Relaxed structures: Hf2TaSe6

One point defect at a time was put into a sheet of Hf2TaSe6: Se vacancy (next to 3 Hf); Hf vacancy. The perfect cell has 27 atoms. Its lattice was held, and the atoms relaxed.

A sheet of Hf2TaSe6, relaxed in r2SCAN:
27
Lattice="2.0792 -10.8233 0 8.3587 7.2171 0 0 0 16.2516" pbc="T T F"
Se 5.566 -6.412 6.531
Se 8.411 -3.996 6.546
Se 4.873 -2.805 6.531
Se 7.718 -0.388 6.546
Se 4.18 0.803 6.531
Se 7.025 3.22 6.546
Se 2.723 -8.829 6.553
Se 2.03 -5.221 6.553
Se 1.337 -1.614 6.553
Hf 4.848 -8.421 8.114
Ta 1.386 -7.216 8.126
Hf 4.155 -4.813 8.114
Ta 0.693 -3.608 8.126
Hf 6.976 -2.401 8.138
Hf 3.462 -1.205 8.114
Ta 0 0 8.126
Hf 6.283 1.207 8.138
Hf 5.59 4.815 8.138
Se 3.413 -6.826 9.706
Se 6.258 -4.409 9.721
Se 2.72 -3.218 9.706
Se 9.101 -1.993 9.698
Se 5.564 -0.802 9.721
Se 2.027 0.389 9.706
Se 8.408 1.615 9.698
Se 4.871 2.806 9.721
Se 7.715 5.223 9.698

A sheet of Hf2TaSe6, relaxed in PBEsol:
27
Lattice="2.0414 -10.6268 0 8.1959 7.0839 0 0 0 16.2516" pbc="T T F"
Se 2.673 -8.669 6.533
Se 5.458 -6.297 6.506
Se 1.993 -5.127 6.533
Se 8.248 -3.925 6.521
Se 4.777 -2.755 6.506
Se 1.312 -1.584 6.533
Se 7.567 -0.383 6.521
Se 4.097 0.787 6.506
Se 6.887 3.159 6.521
Hf 4.758 -8.269 8.121
Ta 1.361 -7.085 8.126
Hf 4.077 -4.726 8.121
Ta 0.68 -3.542 8.126
Hf 6.841 -2.359 8.131
Hf 3.397 -1.184 8.121
Ta 0 0 8.126
Hf 6.16 1.183 8.131
Hf 5.48 4.726 8.131
Se 3.351 -6.702 9.731
Se 6.14 -4.33 9.745
Se 2.67 -3.16 9.731
Se 8.925 -1.958 9.718
Se 5.46 -0.788 9.745
Se 1.99 0.382 9.731
Se 8.245 1.584 9.718
Se 4.779 2.755 9.745
Se 7.564 5.126 9.718

A neutral Se vacancy (next to 3 Hf) in a sheet of Hf2TaSe6, 27-atom cell, relaxed in r2SCAN:
26
Lattice="2.0792 -10.8233 0 8.3587 7.2171 0 0 0 16.2516" pbc="T T F"
Se 2.751 -8.829 6.532
Se 5.508 -6.495 6.549
Se 2.056 -5.216 6.543
Se 8.386 -4 6.503
Se 4.789 -2.749 6.549
Se 1.363 -1.604 6.532
Se 7.722 -0.38 6.485
Se 7.031 3.215 6.485
Ta 10.406 -3.612 8.023
Ta 1.371 -7.139 8.135
Hf 4.162 -4.812 8.099
Ta 0.708 -3.685 8.135
Hf 6.954 -2.341 8.087
Hf 5.592 4.751 8.087
Hf 6.762 1.299 8.242
Hf 4.575 -8.241 8.303
Hf 3.275 -1.474 8.303
Se 5.506 -0.693 9.534
Se 4.858 2.684 9.534
Se 9.089 -2.001 9.641
Se 7.7 5.226 9.641
Se 6.295 -4.402 9.654
Se 2.02 0.388 9.659
Se 3.381 -6.709 9.858
Se 2.734 -3.339 9.858
Se 8.605 1.653 9.925

A neutral Se vacancy (next to 3 Hf) in a sheet of Hf2TaSe6, 27-atom cell, relaxed in PBEsol:
26
Lattice="2.0414 -10.6268 0 8.1959 7.0839 0 0 0 16.2516" pbc="T T F"
Se 2.695 -8.668 6.511
Se 5.411 -6.389 6.518
Se 2.003 -5.125 6.495
Se 8.226 -3.929 6.483
Se 4.7 -2.688 6.518
Se 1.333 -1.577 6.511
Se 7.564 -0.364 6.478
Se 6.89 3.14 6.478
Ta 1.371 -7.021 8.115
Hf 4.072 -4.727 8.072
Ta 0.713 -3.598 8.115
Ta 10.21 -3.548 8.059
Hf 6.826 -2.317 8.085
Hf 5.481 4.681 8.085
Hf 4.505 -8.104 8.293
Hf 3.223 -1.43 8.293
Hf 6.584 1.265 8.262
Se 5.405 -0.695 9.587
Se 4.763 2.649 9.587
Se 6.162 -4.326 9.682
Se 8.917 -1.959 9.67
Se 1.993 0.383 9.702
Se 7.557 5.123 9.67
Se 3.314 -6.588 9.858
Se 2.679 -3.28 9.858
Se 8.437 1.621 9.91

A neutral Hf vacancy in a sheet of Hf2TaSe6, 27-atom cell, relaxed in r2SCAN:
26
Lattice="2.0792 -10.8233 0 8.3587 7.2171 0 0 0 16.2516" pbc="T T F"
Se 5.571 -6.392 6.514
Se 4.829 -2.813 6.504
Se 4.192 0.785 6.514
Se 2.725 -8.829 6.595
Se 1.983 -5.222 6.602
Se 8.426 -4.02 6.592
Se 1.293 -1.63 6.602
Se 7.723 -0.359 6.592
Se 7.077 3.23 6.584
Hf 6.996 -2.397 8.031
Ta 1.572 -7.239 8.136
Hf 7.533 -6.093 8.112
Hf 4.216 -4.888 8.062
Hf 3.491 -1.114 8.062
Ta 0.164 0.09 8.136
Hf 6.126 1.235 8.112
Ta 8.992 3.598 8.322
Se 3.383 -6.83 9.685
Se 6.241 -4.397 9.698
Se 2.748 -3.213 9.657
Se 9.078 -1.997 9.661
Se 5.553 -0.819 9.698
Se 1.998 0.382 9.685
Se 8.386 1.596 9.686
Se 4.941 2.82 9.744
Se 7.688 5.233 9.686

A neutral Hf vacancy in a sheet of Hf2TaSe6, 27-atom cell, relaxed in PBEsol:
26
Lattice="2.0414 -10.6268 0 8.1959 7.0839 0 0 0 16.2516" pbc="T T F"
Se 5.463 -6.313 6.526
Se 8.261 -3.947 6.543
Se 4.736 -2.763 6.477
Se 7.571 -0.358 6.543
Se 4.096 0.803 6.526
Se 2.714 -8.661 6.62
Se 1.956 -5.127 6.568
Se 1.278 -1.598 6.568
Se 6.932 3.168 6.551
Hf 6.851 -2.357 8.03
Ta 1.488 -7.107 8.148
Hf 7.419 -5.968 8.123
Hf 4.121 -4.801 8.076
Hf 3.41 -1.098 8.076
Ta 0.109 0.068 8.148
Hf 6.041 1.208 8.123
Ta 8.845 3.536 8.258
Se 3.341 -6.728 9.682
Se 6.127 -4.309 9.719
Se 2.704 -3.154 9.691
Se 8.875 -1.968 9.69
Se 5.456 -0.812 9.719
Se 1.971 0.402 9.682
Se 8.223 1.576 9.714
Se 7.542 5.125 9.714
Se 4.841 2.766 9.757
